EuMn2C2 (Fddd)

The starting structure is that of GdOs2B2 (Fddd), with Gd replaced by Eu, Os replaced by Mn, and B replaced by C.

VASP relaxed the atoms and the lattice in PBE+U, with PBE PAW potentials (C, Mn_pv, Eu), a 520 eV cutoff, Gaussian smearing of 0.1 eV, U = 6 eV on Eu f and 6×6×6 k-points along the computed cell's own vectors. The spins are collinear and spin–orbit coupling is left out, so no moment has an orbital part. An atom's moment is the part within a sphere round it, so the atoms' moments needn't add up to the cell's. In a test, such moments on V to Ni lay typically 0.2 to 0.4 μB from measured ordered moments. In a test, a search of spin orders like the one below ended with antiparallel spins for three in four known antiferromagnets, and with parallel ones for seven in eight ferromagnets.

Computing times, on virtual CPUs of a shared server
Method | k-points | Work | Runs | Total CPU time
PBE+U (VASP) | 6×6×6 | 1 cell of 10 atoms, relaxed | 6 | 16 h
A total includes any relaxation, mostly from another method's geometry, and further runs for band edges, spin states, other properties or references, whose cells and meshes can differ.

The PBE+U formation energy is against the pure elements, each relaxed by the same method, and has no fitted corrections. In a test on known compounds, such values lay typically 0.05 eV per atom from measured enthalpies, and over 0.18 in one case of ten. It doesn't show whether the crystal is stable against other compounds.

The crystal is orthorhombic, Fddd (No. 70, origin choice 1), with a = 6.108 Å, b = 8.631 Å, c = 9.241 Å. These and the sites are of the conventional cell, and the computed one has 10 atoms.

Element | Site | Position | Spin moment in PBE+U (μB)
C | 16f | 0, 0.3182, 0 | 0.06
Mn | 16g | 0, 0, 0.3665 | −0.96
Eu | 8a | 0, 0, 0 | 6.64

Net spin moment of the 10-atom cell: PBE+U gives 10.35 μB
Formation energy: PBE+U gives −0.039 eV/atom
Volume: PBE+U gives 12.18 Å³ per atom

In PBE+U the state given has antiparallel spins that don't cancel, and no gap or one of under 0.1 eV. Its spins started with sizes of 4 μB on Mn and 7 μB on Eu. The crystal was first relaxed from a start with the spin of Eu opposed to those of the 3d metals, and two other patterns of signs were then tried at that geometry. The first state is the one given. The nearest other had parallel spins, with a net moment of 17.51 μB for this cell, and lay 30 meV per atom of Eu or Mn above it. An order that wasn't tried may lie lower. The relaxation kept the symmetry of the atoms and their starting spins. Any distortions of under 0.02 Å were then averaged out.